Relaxed structures: CaAgAs

In CaAgAs, every Ag atom was replaced by Li or In. Each began in the structure of CaAgAs, and the atoms and the lattice relaxed within its symmetry.

CaInAs (P-62m), held on the lattice of CaAgAs, relaxed in PBE:
{"group": "P-62m", "cell": {"a": 7.251, "c": 4.304}, "sites": [["As", "1b", 0, 0, 0.5], ["As", "2c", "1/3", "2/3", 0], ["Ca", "3g", 0, 0.6025, 0.5], ["In", "3f", 0, 0.255, 0]]}
